Relaxed structures: NiSi3P4

In NiSi3P4 at 4 GPa, every Si atom was replaced by Sn or Pb. Each began in the structure of NiSi3P4, and the atoms and the lattice relaxed at 4 GPa within its symmetry.

NiSi3P4 (I-42m), at 4 GPa, relaxed in WC (SIESTA):
{"group": "I-42m", "cell": {"a": 5.123, "c": 10.274}, "sites": [["Ni", "2a", 0, 0, 0], ["P", "8i", 0.2407, 0.2407, 0.8816], ["Si", "2b", 0, 0, 0.5], ["Si", "4d", 0, 0.5, 0.25]]}

NiSn3P4 (I-42m), at 4 GPa, relaxed in PBE (VASP):
{"group": "I-42m", "cell": {"a": 5.626, "c": 11.295}, "sites": [["Ni", "2a", 0, 0, 0], ["P", "8i", 0.2211, 0.2211, 0.8892], ["Sn", "2b", 0, 0, 0.5], ["Sn", "4d", 0, 0.5, 0.25]]}

NiSn3P4 (I-42m), at 4 GPa, relaxed in WC (SIESTA):
{"group": "I-42m", "cell": {"a": 5.59, "c": 11.221}, "sites": [["Ni", "2a", 0, 0, 0], ["P", "8i", 0.2196, 0.2196, 0.8899], ["Sn", "2b", 0, 0, 0.5], ["Sn", "4d", 0, 0.5, 0.25]]}

NiPb3P4 (I-42m), at 4 GPa, relaxed in PBE (VASP):
{"group": "I-42m", "cell": {"a": 5.794, "c": 11.66}, "sites": [["Ni", "2a", 0, 0, 0], ["P", "8i", 0.2126, 0.2126, 0.8918], ["Pb", "2b", 0, 0, 0.5], ["Pb", "4d", 0, 0.5, 0.25]]}

NiPb3P4 (I-42m), at 4 GPa, relaxed in WC (SIESTA):
{"group": "I-42m", "cell": {"a": 5.745, "c": 11.577}, "sites": [["Ni", "2a", 0, 0, 0], ["P", "8i", 0.2117, 0.2117, 0.8923], ["Pb", "2b", 0, 0, 0.5], ["Pb", "4d", 0, 0.5, 0.25]]}
